Relaxed structures: Fe3Ni

Films of Fe3Ni were cut with (010) or (100) faces. Each has the bulk's composition, and bare surfaces. Indices refer to the conventional cell of the ordered crystal (Immm). On the cubic axes of the simpler crystal in which Fe and Ni aren't told apart, (010) is of the type {110} and (100) is of the type {100}. The in-plane lattice was held at the bulk's, and all atoms relaxed.

The (010) surface of Fe3Ni (Immm), 9.8 Å film, spin-polarized, relaxed in PBEsol (Quantum ESPRESSO):
20
Lattice="7.8483 0 0 0 2.8757 0 0 0 20.8554" pbc="T T F"
Fe 1.958 0 6.498
Fe 5.89 0 6.498
Fe 3.924 1.438 6.483
Ni 0 1.438 6.582
Ni 3.924 0 8.434
Fe 0 0 8.459
Fe 1.957 1.438 8.452
Fe 5.891 1.438 8.452
Fe 1.988 0 10.428
Fe 5.86 0 10.428
Ni 0 1.438 10.428
Fe 3.924 1.438 10.428
Fe 0 0 12.397
Ni 3.924 0 12.422
Fe 1.957 1.438 12.404
Fe 5.891 1.438 12.404
Ni 0 1.438 14.273
Fe 1.958 0 14.357
Fe 5.89 0 14.357
Fe 3.924 1.438 14.372

The (100) surface of Fe3Ni (Immm), 8.6 Å film, spin-polarized, relaxed in PBEsol (Quantum ESPRESSO):
24
Lattice="7.8483 0 0 0 3.933 0 0 0 20.1859" pbc="T T F"
Fe 1.819 0 6.515
Fe 6.029 0 6.515
Fe 3.924 1.967 6.539
Ni 0 1.967 6.615
Ni 3.924 0 7.816
Fe 0 0 7.947
Fe 2.005 1.967 7.912
Fe 5.844 1.967 7.912
Fe 1.967 0 9.381
Fe 5.882 0 9.381
Ni 0 1.967 9.373
Fe 3.924 1.967 9.385
Fe 0 0 10.801
Ni 3.924 0 10.813
Fe 1.958 1.967 10.805
Fe 5.891 1.967 10.805
Fe 3.924 1.967 12.238
Fe 1.92 0 12.273
Fe 5.929 0 12.273
Ni 0 1.967 12.37
Fe 0 0 13.647
Ni 3.924 0 13.57
Fe 2.105 1.967 13.671
Fe 5.743 1.967 13.671
